Crystal record: BaSrAl2As2 (Pm)

The starting structure is that of BaSi2 (P-3m1), with Si replaced by equal parts of Al and As and half of the Ba replaced by Sr in one ordered arrangement.

How was it computed?
The geometry is from PBEsol (GPAW, 550 eV cutoff) under symmetry constraints. Values from the machine-learned potential MACE-MPA-0 follow a separate relaxation.

Computing times, on virtual CPUs of a shared server
Method | k-points | One run
PBEsol (GPAW) | 5×7×4 | 3.5 min on 2 CPUs
r2SCAN (VASP) | 5×7×4 | not given
MACE-MPA-0 | n/a | under 1 s on 1 CPU
One run is the wall time to compute the 6-atom cell from scratch, at fixed geometry with those k-points, plus any analysis of its bands, orbitals and charges, which differs between methods.

What does the calculation predict?
Property | PBEsol | MACE-MPA-0
Formation energy (eV/atom) | −0.622 | −0.603
Volume per atom (Å³) | 27.02 | 27.69
Bulk modulus (GPa) | n/a | 43

It has no band gap in PBEsol.

What is known of its stability?
At 0 K, MACE-MPA-0 finds no imaginary vibration in a supercell of 24 atoms.

Where are the atoms?
The crystal is monoclinic (Pm). Its primitive cell in extended XYZ format, in Å:
6
Lattice="5.359 0 0.0196 0 -4.1964 0 -0.0259 0 -7.208" pbc="T T T"
Al 2.28 -2.098 -1.294
Al 2.176 0 -4.685
As 3.285 0 -2.385
As 3.002 -2.098 -5.989
Sr 5.233 -2.098 -3.631
Ba 0.01 0 -7.185